Relaxed structures from a DFT study of S on Se's site in As2Se3 (P21/c)

They can include metastable forms and reference structures, such as a clean host or a free molecule. Learned potentials proposed many of the starting structures, and made any amorphous part.

A periodic cell (As48SSe71), relaxed in r2SCAN+rVV10:
120
Lattice="0.1042 9.9959 12.0943 -0.1042 9.9959 -12.0943 -12.9675 9.9959 -0.0064" pbc="T T T"
Se -2.516 12.027 -10.607
Se -6.449 15.896 -10.243
As -11.369 18.018 -9.266
As -3.918 13.051 -8.88
Se -4.496 10.923 -7.894
Se -0.193 10.909 -7.894
Se -12.766 17.009 -7.531
Se -8.445 17.011 -7.526
Se -6.685 13.802 -7.219
Se -2.357 13.814 -7.19
As -6.019 11.752 -6.175
As -1.695 11.756 -6.164
As -10.348 21.742 -6.178
As -2.721 8.243 -5.92
As -11.372 18.236 -5.927
As -7.051 18.234 -5.92
Se -2.065 6.192 -4.873
Se -10.713 16.187 -4.879
Se -6.394 16.185 -4.873
S -2.089 16.3 -4.849
Se -8.952 12.972 -4.575
Se -4.629 12.978 -4.569
Se -0.299 12.986 -4.568
Se -8.95 22.966 -4.576
Se -4.235 9.085 -4.199
Se -12.882 19.083 -4.204
Se -8.562 19.085 -4.2
Se -4.229 19.075 -4.193
As -0.575 16.942 -3.268
As -4.816 6.966 -3.199
As -0.497 6.967 -3.199
As -9.142 16.962 -3.206
As -4.824 16.956 -3.199
As -10.363 11.96 -2.853
As -1.708 11.968 -2.85
As -6.035 11.96 -2.848
As -10.356 21.956 -2.849
As -6.03 21.961 -2.844
Se -10.94 14.079 -1.853
Se -2.293 14.086 -1.853
Se -10.936 24.078 -1.855
Se -2.293 4.088 -1.845
Se -6.62 14.078 -1.849
Se -6.22 7.976 -1.47
Se -1.905 7.977 -1.472
Se -10.549 17.973 -1.48
Se -6.226 17.97 -1.479
Se -1.921 17.969 -1.494
Se -0.152 1.197 -1.172
Se -8.794 11.191 -1.177
Se -4.462 11.191 -1.173
Se -0.142 11.19 -1.174
Se -8.784 21.184 -1.176
Se -4.461 21.189 -1.168
As -3.808 3.25 -0.121
As -12.457 13.24 -0.132
As -8.134 13.239 -0.128
As -3.808 13.243 -0.132
As -12.451 23.236 -0.135
As -8.129 23.236 -0.131
As -4.829 6.749 0.135
As -0.509 6.751 0.129
As -9.157 16.745 0.124
As -4.832 16.745 0.129
As -0.52 16.742 0.109
As -9.164 26.739 0.126
Se -8.504 8.803 1.166
Se -4.169 8.796 1.189
Se -12.82 18.798 1.17
Se -8.5 18.794 1.174
Se -4.174 18.795 1.172
Se -12.833 28.791 1.151
Se -11.065 12.014 1.472
Se -6.738 12.012 1.473
Se -2.413 12.018 1.473
Se -11.06 22.01 1.471
Se -6.735 22.013 1.475
Se -10.671 15.902 1.843
Se -6.348 15.904 1.849
Se -2.031 15.899 1.836
Se -10.678 25.89 1.842
Se -2.017 5.905 1.853
As -6.936 8.021 2.839
As -11.254 18.021 2.845
As -6.928 18.024 2.849
As -2.601 18.02 2.843
As -2.594 8.022 2.86
As -12.471 13.027 3.197
As -8.146 13.023 3.198
As -3.824 13.024 3.198
As -12.469 23.02 3.195
As -8.146 23.021 3.199
Se -8.728 10.904 4.196
Se -4.4 10.903 4.198
Se -0.081 10.904 4.2
Se -8.727 20.901 4.196
Se -3.99 7.002 4.593
Se -12.657 17.007 4.57
Se -8.335 17.01 4.573
Se -4.009 17.011 4.57
Se -10.896 13.797 4.868
Se -6.576 13.796 4.872
Se -2.254 13.797 4.873
Se -10.9 23.795 4.869
As -5.915 11.747 5.918
As -1.595 11.748 5.92
As -10.243 21.745 5.914
As -2.593 8.212 6.204
As -11.262 18.232 6.172
As -6.942 18.238 6.177
Se -10.601 16.18 7.213
Se -6.284 16.188 7.223
Se -4.523 12.976 7.521
Se -0.203 12.976 7.523
Se -12.78 19.074 7.89
Se -8.46 19.078 7.896
As -9.04 16.956 8.891
As -1.615 11.964 9.246
Se -6.51 14.085 10.245
Se -10.461 17.956 10.612

A periodic cell (As48SSe71, charge -1, atomic moments summing to 0.5 μB), relaxed in r2SCAN+rVV10:
120
Lattice="0.1042 9.9959 12.0943 -0.1042 9.9959 -12.0943 -12.9675 9.9959 -0.0064" pbc="T T T"
Se -2.497 12.024 -10.62
Se -6.469 15.888 -10.267
As -11.387 18.013 -9.275
As -3.892 13.044 -8.885
Se -4.488 10.92 -7.899
Se -0.175 10.903 -7.902
Se -12.786 17.01 -7.535
Se -8.468 17.005 -7.532
Se -6.658 13.8 -7.24
Se -2.319 13.817 -7.212
As -6.003 11.752 -6.175
As -1.673 11.757 -6.171
As -10.325 21.737 -6.186
As -2.734 8.255 -5.931
As -11.383 18.244 -5.943
As -7.063 18.241 -5.941
Se -2.089 6.203 -4.872
Se -10.736 16.196 -4.873
Se -6.425 16.191 -4.858
S -2.129 16.299 -4.834
Se -8.935 12.985 -4.589
Se -4.606 12.99 -4.582
Se -0.274 12.997 -4.585
Se -8.927 22.973 -4.591
Se -4.243 9.097 -4.205
Se -12.887 19.094 -4.216
Se -8.57 19.094 -4.221
Se -4.251 19.09 -4.22
As -0.612 16.938 -3.276
As -4.84 6.978 -3.206
As -0.513 6.98 -3.207
As -9.158 16.972 -3.212
As -4.844 16.962 -3.204
As -10.343 11.973 -2.867
As -6.012 11.975 -2.856
As -1.685 11.987 -2.86
As -10.334 21.969 -2.859
As -6.01 21.972 -2.856
Se -10.929 14.094 -1.852
Se -6.609 14.098 -1.853
Se -2.279 14.109 -1.86
Se -10.928 24.09 -1.86
Se -2.283 4.103 -1.846
Se -6.242 7.991 -1.477
Se -1.922 7.989 -1.48
Se -10.567 17.984 -1.485
Se -6.244 17.984 -1.483
Se -1.948 17.979 -1.497
Se -0.121 1.203 -1.205
Se -8.765 11.195 -1.207
Se -4.429 11.201 -1.2
Se -0.116 11.202 -1.195
Se -8.757 21.19 -1.197
Se -4.433 21.199 -1.191
As -3.793 3.26 -0.125
As -12.441 13.245 -0.137
As -8.116 13.243 -0.134
As -3.79 13.255 -0.135
As -12.438 23.247 -0.133
As -8.12 23.244 -0.131
As -0.529 6.747 0.115
As -4.849 6.75 0.12
As -9.173 16.744 0.111
As -4.846 16.75 0.114
As -0.542 16.746 0.091
As -9.186 26.743 0.105
Se -8.53 8.801 1.173
Se -4.202 8.797 1.196
Se -12.857 18.796 1.176
Se -8.531 18.795 1.18
Se -4.203 18.801 1.183
Se -12.859 28.792 1.157
Se -11.043 12.007 1.457
Se -6.715 12.01 1.457
Se -2.394 12.022 1.459
Se -11.046 22.011 1.462
Se -6.72 22.01 1.465
Se -2.036 5.892 1.831
Se -10.685 15.893 1.829
Se -6.357 15.904 1.839
Se -2.041 15.895 1.829
Se -10.691 25.883 1.825
As -6.955 8.015 2.834
As -11.285 18.013 2.838
As -6.953 18.024 2.842
As -2.62 18.02 2.836
As -2.627 8.009 2.856
As -12.443 13.021 3.186
As -8.119 13.022 3.186
As -3.804 13.036 3.187
As -12.458 23.028 3.186
As -8.132 23.017 3.192
Se -8.711 10.894 4.19
Se -4.385 10.899 4.2
Se -0.075 10.9 4.205
Se -8.723 20.896 4.197
Se -4.024 6.99 4.586
Se -12.687 17 4.564
Se -8.358 17.014 4.571
Se -4.031 17.019 4.57
Se -10.861 13.795 4.845
Se -6.545 13.798 4.845
Se -2.227 13.805 4.841
Se -10.877 23.8 4.839
As -5.897 11.74 5.911
As -1.586 11.743 5.918
As -10.236 21.745 5.914
As -2.62 8.221 6.187
As -11.292 18.254 6.155
As -6.964 18.254 6.166
Se -10.642 16.194 7.22
Se -6.314 16.201 7.225
Se -4.504 12.985 7.508
Se -0.183 12.986 7.51
Se -12.808 19.083 7.863
Se -8.477 19.092 7.884
As -9.074 16.963 8.882
As -1.595 11.978 9.23
Se -6.505 14.095 10.242
Se -10.494 17.965 10.604

A periodic cell (As24SSe35, charge +2), relaxed in HSE06:
60
Lattice="0 9.9959 0 0.1042 0 12.0943 12.9675 0 0.0064" pbc="T T T"
As 3.731 6.638 0.005
As 12.472 6.675 0.145
As 8.074 6.738 0.169
Se 0.273 8.732 1.119
Se 8.744 8.811 1.123
Se 3.94 8.7 1.373
Se 1.889 1.99 1.472
Se 6.256 1.958 1.479
Se 10.579 2.04 1.478
Se 2.276 5.689 1.69
Se 6.466 5.993 1.835
Se 10.907 5.95 1.835
As 1.936 7.873 2.613
As 10.316 8.081 2.781
As 5.885 8.058 2.859
As 0.504 2.989 3.195
As 4.841 2.951 3.181
As 9.187 3.034 3.198
Se 4.253 0.879 4.244
Se 8.61 0.941 4.226
Se 12.87 0.927 4.248
Se 4.641 7.036 4.622
Se 8.918 7.159 4.552
Se 2.095 3.784 4.822
Se 6.382 3.774 4.837
Se 10.72 3.842 4.87
Se 12.791 6.873 5.272
As 2.723 1.778 5.92
As 7.081 1.777 5.917
As 11.389 1.831 5.942
As 10.204 8.475 6.117
As 6.016 8.284 6.212
As 1.633 8.256 6.253
S 11.376 6.614 6.945
Se 2.397 6.198 7.204
Se 6.604 6.186 7.192
Se 4.129 2.962 7.521
Se 8.451 2.991 7.517
Se 12.796 3.028 7.526
Se 4.459 9.073 7.881
Se 8.795 9.007 7.975
Se 0.421 9.239 8.064
As 3.97 6.929 8.842
As 8.138 6.867 8.888
As 12.798 7.122 8.944
As 7.097 1.963 9.243
As 11.392 2.032 9.24
As 2.751 1.986 9.261
Se 6.497 4.041 10.273
Se 2.194 4.073 10.304
Se 10.822 4.109 10.275
Se 2.461 7.883 10.54
Se 6.813 7.904 10.617
Se 11.267 7.954 10.596
Se 4.326 1.18 10.902
Se 8.684 1.201 10.884
Se 12.93 1.204 10.904
As 0.629 3.217 11.961
As 4.998 3.185 11.977
As 9.297 3.232 11.955

A periodic cell (As24SSe35), relaxed in HSE06:
60
Lattice="0 9.9959 0 0.1042 0 12.0943 12.9675 0 0.0064" pbc="T T T"
As 12.452 6.748 0.124
As 3.797 6.752 0.134
As 8.133 6.753 0.153
Se 0.131 8.792 1.158
Se 4.446 8.796 1.173
Se 8.787 8.791 1.198
Se 1.891 2.051 1.481
Se 6.225 2.051 1.483
Se 10.547 2.062 1.493
Se 2.28 5.94 1.842
Se 6.601 5.941 1.849
Se 10.94 5.937 1.841
As 1.692 8.042 2.835
As 6.011 8.043 2.842
As 10.361 8.032 2.857
As 4.832 3.047 3.204
As 0.502 3.052 3.203
As 9.167 3.071 3.221
Se 4.242 0.946 4.201
Se 12.879 0.95 4.203
Se 8.576 0.964 4.205
Se 0.32 7.036 4.566
Se 4.632 7.043 4.572
Se 8.994 7.027 4.595
Se 2.067 3.801 4.872
Se 6.389 3.804 4.877
Se 10.714 3.821 4.91
As 2.724 1.759 5.907
As 7.058 1.766 5.914
As 11.374 1.767 5.919
As 1.709 8.228 6.18
As 6.019 8.232 6.187
As 10.384 8.206 6.218
Se 2.374 6.187 7.214
Se 6.684 6.196 7.229
S 10.987 6.308 7.253
Se 4.113 2.946 7.524
Se 8.44 2.957 7.534
Se 12.765 2.952 7.534
Se 0.192 9.044 7.887
Se 4.506 9.05 7.896
Se 8.848 9.043 7.902
As 12.488 6.935 8.826
As 3.92 6.946 8.892
As 8.245 6.945 8.9
As 2.73 1.947 9.251
As 11.377 1.949 9.251
As 7.058 1.951 9.258
Se 2.143 4.051 10.243
Se 6.464 4.053 10.249
Se 10.788 4.051 10.249
Se 2.514 7.937 10.606
Se 6.862 7.945 10.621
Se 11.166 7.945 10.602
Se 4.294 1.194 10.922
Se 8.617 1.193 10.932
Se 12.935 1.194 10.926
As 0.621 3.239 11.948
As 4.946 3.238 11.956
As 9.269 3.242 11.957

A periodic cell (As24SSe35, charge -1, net moment 1 μB), relaxed in HSE06:
60
Lattice="0 9.9959 0 0.1042 0 12.0943 12.9675 0 0.0064" pbc="T T T"
As 12.292 6.742 0.117
As 3.691 6.771 0.138
As 8.038 6.744 0.17
Se 4.338 8.794 1.213
Se 8.666 8.771 1.242
Se 12.952 8.776 1.18
Se 1.963 2.037 1.468
Se 6.312 2.002 1.481
Se 10.665 2.049 1.492
Se 2.155 5.926 1.819
Se 6.485 5.921 1.847
Se 10.797 5.866 1.854
As 1.553 8.018 2.829
As 5.91 8.014 2.866
As 10.227 7.963 2.894
As 0.577 3.048 3.191
As 4.947 3.009 3.215
As 9.308 3.07 3.224
Se 4.316 0.921 4.222
Se 12.981 0.937 4.235
Se 8.759 0.902 4.307
Se 0.2 7.026 4.571
Se 4.542 7.014 4.6
Se 8.865 6.967 4.628
Se 2.16 3.806 4.835
Se 10.856 3.849 4.848
Se 6.521 3.749 4.864
As 7.189 1.704 5.925
As 2.783 1.769 5.904
As 11.464 1.755 5.925
As 5.952 8.197 6.199
As 10.262 8.207 6.21
As 1.563 8.269 6.172
Se 2.223 6.218 7.225
Se 6.574 6.158 7.266
S 10.822 6.264 7.304
Se 4.191 2.952 7.504
Se 8.538 2.951 7.532
Se 12.866 3.005 7.494
Se 12.962 9.067 7.801
Se 4.422 9.047 7.883
Se 8.725 9.034 7.876
As 12.331 6.892 8.829
As 8.146 6.925 8.914
As 3.787 6.957 8.884
As 2.82 1.955 9.237
As 11.49 2.012 9.213
As 7.178 1.956 9.265
Se 10.911 4.107 10.245
Se 6.568 4.045 10.278
Se 2.252 4.05 10.258
Se 6.77 7.929 10.64
Se 11.033 7.934 10.601
Se 2.413 7.957 10.616
Se 4.388 1.168 10.888
Se 8.749 1.2 10.919
Se 13.036 1.2 10.878
As 0.703 3.227 11.939
As 5.036 3.192 11.961
As 9.405 3.236 11.975

A periodic cell (As24SSe35, charge -2), relaxed in HSE06:
60
Lattice="0 9.9959 0 0.1042 0 12.0943 12.9675 0 0.0064" pbc="T T T"
As 12.241 6.746 0.088
As 3.699 6.793 0.129
As 8.02 6.739 0.154
Se 4.343 8.806 1.226
Se 8.642 8.752 1.248
Se 12.909 8.781 1.163
Se 1.956 2.039 1.473
Se 6.326 1.982 1.487
Se 10.752 2.065 1.484
Se 10.754 5.809 1.83
Se 2.159 5.929 1.797
Se 6.466 5.905 1.832
As 1.521 8.018 2.794
As 10.162 7.884 2.91
As 5.915 7.993 2.871
As 0.548 3.049 3.195
As 9.378 3.092 3.195
As 5.012 2.984 3.259
Se 4.308 0.906 4.24
Se 12.982 0.929 4.233
Se 8.991 0.75 4.542
Se 0.176 7.034 4.541
Se 8.784 6.901 4.625
Se 4.543 7.005 4.604
Se 2.151 3.812 4.827
Se 10.895 3.858 4.803
Se 6.637 3.643 4.88
As 2.767 1.782 5.907
As 7.307 1.586 5.973
As 11.483 1.742 5.952
As 5.983 8.18 6.191
As 1.473 8.327 6.157
As 10.159 8.252 6.161
Se 2.182 6.285 7.212
Se 6.582 6.144 7.273
S 10.699 6.238 7.334
Se 4.195 2.957 7.5
Se 12.937 3.071 7.469
Se 8.571 2.953 7.562
Se 12.792 9.103 7.689
Se 8.657 9.041 7.86
Se 4.449 9.055 7.869
As 12.207 6.855 8.801
As 8.168 6.907 8.918
As 3.771 6.977 8.862
As 2.811 1.985 9.233
As 11.538 2.11 9.17
As 7.225 1.981 9.31
Se 10.96 4.196 10.225
Se 2.274 4.069 10.285
Se 6.561 4.061 10.312
Se 6.755 7.923 10.628
Se 10.967 7.935 10.596
Se 2.42 7.977 10.609
Se 13.05 1.23 10.84
Se 4.382 1.176 10.879
Se 8.804 1.24 10.953
As 0.698 3.232 11.945
As 5.036 3.18 11.986
As 9.495 3.275 12.015

A periodic cell (As24SSe35, charge +2), relaxed in DD-RSH-CAM:
60
Lattice="0 9.9959 0 0.1042 0 12.0943 12.9675 0 0.0064" pbc="T T T"
As 3.74 6.638 0.007
As 12.464 6.678 0.141
As 8.076 6.739 0.166
Se 0.269 8.731 1.12
Se 8.749 8.807 1.126
Se 3.938 8.704 1.387
Se 1.886 1.982 1.473
Se 6.253 1.95 1.475
Se 10.575 2.034 1.48
Se 2.276 5.689 1.687
Se 6.476 5.993 1.838
Se 10.913 5.958 1.845
As 1.932 7.87 2.611
As 10.32 8.089 2.79
As 5.892 8.06 2.86
As 4.846 2.949 3.181
As 0.504 2.986 3.194
As 9.186 3.042 3.195
Se 4.252 0.88 4.242
Se 12.868 0.925 4.245
Se 8.61 0.951 4.222
Se 4.642 7.035 4.616
Se 8.929 7.15 4.561
Se 2.095 3.781 4.819
Se 6.383 3.777 4.836
Se 10.72 3.848 4.869
Se 12.784 6.86 5.284
As 2.721 1.778 5.92
As 7.08 1.78 5.916
As 11.392 1.838 5.942
As 10.207 8.487 6.119
As 1.637 8.253 6.246
As 6.017 8.284 6.21
S 11.356 6.612 6.954
Se 2.399 6.191 7.203
Se 6.608 6.187 7.19
Se 4.127 2.963 7.519
Se 8.449 2.996 7.516
Se 12.792 3.044 7.528
Se 4.465 9.074 7.881
Se 8.794 9.004 7.974
Se 0.419 9.228 8.053
As 3.971 6.929 8.841
As 8.142 6.865 8.89
As 12.792 7.119 8.944
As 7.097 1.964 9.243
As 11.392 2.032 9.236
As 2.756 1.984 9.262
Se 6.496 4.039 10.273
Se 2.188 4.07 10.297
Se 10.821 4.108 10.272
Se 2.468 7.888 10.546
Se 6.814 7.913 10.618
Se 11.254 7.953 10.59
Se 4.327 1.176 10.906
Se 8.685 1.201 10.883
Se 12.928 1.204 10.902
As 0.629 3.214 11.962
As 4.996 3.184 11.975
As 9.297 3.232 11.957

A periodic cell (As24SSe35), relaxed in DD-RSH-CAM:
60
Lattice="0 9.9959 0 0.1042 0 12.0943 12.9675 0 0.0064" pbc="T T T"
As 12.452 6.75 0.124
As 3.797 6.753 0.134
As 8.133 6.755 0.154
Se 0.131 8.793 1.159
Se 4.446 8.797 1.174
Se 8.787 8.792 1.199
Se 1.889 2.049 1.481
Se 6.224 2.049 1.482
Se 10.545 2.06 1.492
Se 2.281 5.942 1.842
Se 6.602 5.943 1.85
Se 10.94 5.939 1.842
As 1.69 8.043 2.835
As 6.01 8.044 2.843
As 10.36 8.033 2.858
As 4.833 3.048 3.204
As 0.503 3.052 3.203
As 9.168 3.072 3.221
Se 4.242 0.948 4.201
Se 8.575 0.966 4.205
Se 12.879 0.951 4.202
Se 0.322 7.035 4.566
Se 4.633 7.041 4.572
Se 8.996 7.026 4.595
Se 2.067 3.802 4.871
Se 6.389 3.805 4.876
Se 10.714 3.822 4.909
As 2.724 1.761 5.906
As 7.058 1.768 5.913
As 11.374 1.769 5.919
As 1.709 8.226 6.181
As 6.019 8.23 6.188
As 10.384 8.204 6.219
Se 2.374 6.186 7.215
Se 6.683 6.195 7.23
S 10.987 6.307 7.254
Se 4.112 2.948 7.524
Se 8.438 2.958 7.533
Se 12.763 2.953 7.533
Se 0.193 9.042 7.887
Se 4.507 9.048 7.896
Se 8.848 9.041 7.902
As 12.487 6.934 8.826
As 3.919 6.945 8.892
As 8.243 6.944 8.901
As 2.731 1.947 9.251
As 11.379 1.948 9.251
As 7.059 1.95 9.257
Se 2.143 4.049 10.243
Se 10.788 4.049 10.248
Se 6.464 4.051 10.249
Se 2.516 7.939 10.606
Se 6.864 7.947 10.622
Se 11.168 7.947 10.603
Se 4.294 1.194 10.921
Se 8.617 1.192 10.931
Se 12.935 1.194 10.925
As 0.62 3.238 11.948
As 4.946 3.236 11.955
As 9.269 3.24 11.957

A periodic cell (As24SSe35, charge -1, net moment 1 μB), relaxed in DD-RSH-CAM:
60
Lattice="0 9.9959 0 0.1042 0 12.0943 12.9675 0 0.0064" pbc="T T T"
As 12.293 6.745 0.118
As 3.691 6.774 0.139
As 8.037 6.746 0.171
Se 4.338 8.796 1.214
Se 8.665 8.772 1.243
Se 12.951 8.777 1.181
Se 1.963 2.037 1.469
Se 6.31 2 1.48
Se 10.663 2.048 1.492
Se 2.155 5.928 1.819
Se 6.484 5.923 1.847
Se 10.797 5.87 1.853
As 1.552 8.018 2.829
As 5.908 8.015 2.867
As 10.226 7.964 2.895
As 0.578 3.049 3.191
As 4.948 3.01 3.214
As 9.308 3.071 3.224
Se 4.317 0.923 4.222
Se 12.982 0.94 4.236
Se 8.76 0.906 4.305
Se 0.202 7.024 4.571
Se 4.543 7.012 4.601
Se 8.867 6.966 4.629
Se 2.16 3.807 4.833
Se 10.856 3.849 4.848
Se 6.521 3.751 4.863
As 7.189 1.706 5.923
As 2.783 1.771 5.903
As 11.464 1.758 5.924
As 5.952 8.195 6.2
As 10.264 8.204 6.211
As 1.562 8.266 6.174
Se 2.224 6.216 7.227
Se 6.574 6.156 7.267
S 10.822 6.264 7.304
Se 4.189 2.954 7.504
Se 8.537 2.952 7.531
Se 12.865 3.007 7.494
Se 12.962 9.063 7.803
Se 4.421 9.046 7.883
Se 8.724 9.031 7.875
As 12.329 6.891 8.828
As 8.144 6.924 8.915
As 3.786 6.956 8.885
As 2.821 1.954 9.236
As 11.491 2.011 9.213
As 7.18 1.956 9.265
Se 10.911 4.104 10.246
Se 2.252 4.048 10.258
Se 6.568 4.044 10.278
Se 6.77 7.929 10.64
Se 11.034 7.936 10.6
Se 2.414 7.958 10.616
Se 4.389 1.167 10.887
Se 8.749 1.199 10.918
Se 13.036 1.2 10.876
As 0.703 3.224 11.938
As 5.037 3.189 11.959
As 9.405 3.234 11.974

A periodic cell (As24SSe35, charge -2), relaxed in DD-RSH-CAM:
60
Lattice="0 9.9959 0 0.1042 0 12.0943 12.9675 0 0.0064" pbc="T T T"
As 12.242 6.75 0.089
As 3.698 6.797 0.131
As 8.019 6.74 0.155
Se 4.342 8.809 1.228
Se 12.908 8.784 1.164
Se 8.641 8.752 1.25
Se 1.954 2.038 1.474
Se 6.325 1.981 1.487
Se 10.748 2.064 1.485
Se 10.755 5.813 1.829
Se 2.159 5.93 1.797
Se 6.465 5.907 1.832
As 1.519 8.018 2.793
As 10.161 7.885 2.911
As 5.912 7.994 2.872
As 0.551 3.05 3.195
As 9.377 3.092 3.198
As 5.015 2.985 3.258
Se 4.309 0.908 4.241
Se 12.983 0.931 4.235
Se 8.99 0.758 4.537
Se 0.177 7.033 4.54
Se 8.786 6.9 4.626
Se 4.544 7.002 4.606
Se 2.152 3.814 4.827
Se 10.897 3.859 4.804
Se 6.637 3.647 4.879
As 11.483 1.746 5.95
As 2.767 1.784 5.906
As 7.306 1.589 5.971
As 5.983 8.179 6.191
As 10.162 8.247 6.164
As 1.472 8.325 6.158
Se 2.182 6.283 7.213
Se 6.582 6.143 7.274
S 10.698 6.239 7.334
Se 4.194 2.959 7.499
Se 12.935 3.074 7.469
Se 8.57 2.954 7.561
Se 12.792 9.099 7.691
Se 8.656 9.039 7.856
Se 4.449 9.052 7.869
As 12.206 6.853 8.799
As 8.166 6.905 8.919
As 3.769 6.976 8.863
As 2.813 1.984 9.231
As 11.539 2.109 9.169
As 7.226 1.981 9.309
Se 10.959 4.192 10.227
Se 2.275 4.066 10.285
Se 6.561 4.06 10.312
Se 6.756 7.924 10.628
Se 10.969 7.935 10.594
Se 2.42 7.979 10.61
Se 13.051 1.229 10.839
Se 4.382 1.174 10.877
Se 8.805 1.237 10.95
As 0.7 3.23 11.945
As 5.037 3.177 11.985
As 9.492 3.271 12.014
